Relaxed structures: Ta2W3Mo2

In Ta2W3Mo2, one Ta atom in 8 was replaced by Ti or Hf. All runs used one cell of 28 atoms, in which the atoms and the lattice relaxed.

Ta2W3Mo2 (C2/m), relaxed in r2SCAN+rVV10+SOC:
{"group": "C2/m", "cell": {"a": 4.532, "b": 3.181, "c": 15.9, "beta": 98.18}, "sites": [["Mo", "4i", 0.2153, 0, 0.4305], ["Ta", "4i", 0.0728, 0, 0.1455], ["W", "2b", 0, 0.5, 0], ["W", "4i", 0.1455, 0.5, 0.2912]]}

Ti substituting for Ta in Ta2W3Mo2 (C2/m), 1 in 8, relaxed in r2SCAN:
28
Lattice="3.18 -4.5433 0.0003 3.18 4.5433 -0.0003 0 -2.2726 15.761" pbc="T T T"
Ta 3.18 -4.543 2.286
Ta 1.59 -2.272 2.287
Ta 4.77 -2.271 2.28
Ta 3.18 0 2.286
W 3.18 -2.273 4.59
W 1.59 -0.001 4.592
W 4.77 -0.002 4.594
W 3.18 2.27 4.59
Mo 3.18 -4.544 6.789
Mo 1.59 -2.269 6.791
Mo 4.77 -2.275 6.792
Mo 3.18 0 6.788
Mo 3.18 -2.273 8.98
Mo 1.59 -0.001 8.993
Mo 4.77 0 8.983
Mo 3.18 2.271 8.98
W 3.177 -4.543 11.175
W 1.59 -2.279 11.186
W 4.77 -2.263 11.185
W 3.183 0.001 11.175
Ta 3.18 -2.273 13.469
Ta 1.59 -0.001 13.468
Ti 4.77 -0.001 13.468
Ta 3.18 2.271 13.469
W 3.177 -4.544 15.749
W 1.59 -2.28 15.742
W 4.77 -2.266 15.742
W 3.183 -0.001 15.749

Ti substituting for Ta in Ta2W3Mo2 (C2/m), 1 in 8, relaxed in PBEsol:
28
Lattice="3.1632 -4.5114 -0.0009 3.1632 4.5114 0.0009 0 -2.2525 15.6799" pbc="T T T"
Ta 3.163 -4.51 2.274
Ta 1.582 -2.255 2.276
Ta 4.745 -2.254 2.268
Ta 3.163 0.001 2.275
W 3.163 -2.256 4.567
W 1.582 0 4.569
W 4.745 -0.001 4.572
W 3.163 2.256 4.568
Mo 3.163 -4.51 6.756
Mo 1.582 -2.252 6.758
Mo 4.745 -2.257 6.759
Mo 3.163 0.002 6.757
Mo 3.163 -2.254 8.933
Mo 1.582 0.001 8.944
Mo 4.745 0.002 8.935
Mo 3.163 2.257 8.934
W 3.159 -4.508 11.117
W 1.582 -2.259 11.126
W 4.745 -2.246 11.125
W 3.167 0.003 11.118
Ta 3.163 -2.253 13.398
Ta 1.582 0.002 13.397
Ti 4.745 0.002 13.395
Ta 3.163 2.258 13.399
W 3.159 -4.508 15.667
W 1.582 -2.258 15.662
W 4.745 -2.247 15.662
W 3.167 0.003 15.668

Ti substituting for Ta in Ta2W3Mo2 (C2/m), 1 in 8, relaxed in r2SCAN+rVV10+SOC:
28
Lattice="3.1728 -4.5307 0.0002 3.1728 4.5307 -0.0002 0 -2.2661 15.7224" pbc="T T T"
Ta 3.173 -4.531 2.28
Ta 1.586 -2.265 2.281
Ta 4.759 -2.265 2.274
Ta 3.173 0 2.28
W 3.173 -2.266 4.576
W 1.586 -0.001 4.577
W 4.759 -0.001 4.58
W 3.173 2.264 4.576
Mo 3.172 -4.531 6.771
Mo 1.586 -2.263 6.773
Mo 4.759 -2.268 6.774
Mo 3.173 0 6.771
Mo 3.173 -2.266 8.959
Mo 1.586 -0.001 8.971
Mo 4.759 0 8.961
Mo 3.173 2.265 8.959
W 3.176 0 11.15
W 3.17 -4.53 11.15
W 1.586 -2.271 11.159
W 4.759 -2.259 11.158
Ta 3.173 -2.266 13.437
Ta 1.586 -0.001 13.436
Ti 4.759 -0.001 13.435
Ta 3.173 2.264 13.436
W 3.17 -4.532 15.712
W 1.586 -2.272 15.706
W 4.759 -2.261 15.706
W 3.176 -0.001 15.712

Hf substituting for Ta in Ta2W3Mo2 (C2/m), 1 in 8, relaxed in r2SCAN:
28
Lattice="3.1863 -4.5615 0.0003 3.1863 4.5615 -0.0003 0 -2.2818 15.8036" pbc="T T T"
W 3.197 -2.281 0.031
W 1.593 -0.004 0.006
W 4.78 0.003 0.006
W 3.176 2.28 0.03
Ta 3.187 -4.562 2.31
Ta 1.593 -2.281 2.313
Ta 4.78 -2.28 2.305
Ta 3.186 0 2.31
W 3.186 -2.282 4.608
W 1.593 0 4.61
W 4.78 -0.003 4.612
W 3.187 2.279 4.608
Mo 3.185 -4.562 6.799
Mo 1.593 -2.277 6.803
Mo 4.78 -2.284 6.804
Mo 3.187 0 6.799
Mo 3.186 -2.282 8.987
Mo 1.593 -0.001 8.999
Mo 4.78 0 8.988
Mo 3.187 2.28 8.987
W 3.197 -4.561 11.165
W 1.593 -2.284 11.192
W 4.78 -2.277 11.191
W 3.176 0.001 11.165
Ta 3.186 -2.282 13.504
Ta 1.593 -0.001 13.506
Hf 4.78 -0.002 13.503
Ta 3.186 2.279 13.504

Hf substituting for Ta in Ta2W3Mo2 (C2/m), 1 in 8, relaxed in PBEsol:
28
Lattice="3.1713 -4.526 -0.0009 3.1713 4.526 0.0009 0 -2.2598 15.7229" pbc="T T T"
W 3.181 -2.263 0.028
W 1.586 -0.003 0.007
W 4.757 0.002 0.007
W 3.162 2.263 0.029
Ta 3.171 -4.525 2.298
Ta 1.586 -2.262 2.3
Ta 4.757 -2.262 2.293
Ta 3.171 0.001 2.299
W 3.171 -2.263 4.585
W 1.586 0.001 4.587
W 4.757 -0.001 4.59
W 3.172 2.263 4.586
Mo 3.171 -4.524 6.767
Mo 1.586 -2.258 6.771
Mo 4.757 -2.264 6.771
Mo 3.172 0.002 6.768
Mo 3.171 -2.262 8.94
Mo 4.757 0.002 8.94
Mo 3.172 2.265 8.941
Mo 1.586 0.001 8.95
W 3.181 -4.523 11.109
W 1.586 -2.262 11.132
W 4.757 -2.258 11.132
W 3.162 0.003 11.11
Ta 3.171 -2.261 13.434
Ta 1.586 0.002 13.436
Hf 4.757 0.002 13.433
Ta 3.171 2.265 13.434

Hf substituting for Ta in Ta2W3Mo2 (C2/m), 1 in 8, relaxed in r2SCAN+rVV10+SOC:
28
Lattice="3.18 -4.548 0.0003 3.18 4.548 -0.0003 0 -2.2748 15.7617" pbc="T T T"
W 3.19 -2.274 0.03
W 1.59 -0.003 0.006
W 4.77 0.003 0.006
W 3.17 2.273 0.03
Ta 3.18 -4.548 2.303
Ta 1.59 -2.274 2.305
Ta 4.77 -2.274 2.298
Ta 3.18 0 2.303
W 3.179 -2.275 4.593
W 1.59 0 4.594
W 4.77 -0.002 4.597
W 3.181 2.273 4.593
Mo 3.179 -4.548 6.78
Mo 1.59 -2.27 6.784
Mo 4.77 -2.277 6.785
Mo 3.181 0 6.78
Mo 3.18 -2.275 8.964
Mo 1.59 -0.001 8.975
Mo 4.77 0 8.965
Mo 3.18 2.273 8.964
W 3.191 -4.548 11.139
W 3.169 0 11.139
W 1.59 -2.277 11.164
W 4.77 -2.27 11.164
Ta 3.18 -2.275 13.469
Ta 1.59 -0.001 13.47
Hf 4.77 -0.001 13.468
Ta 3.18 2.273 13.469
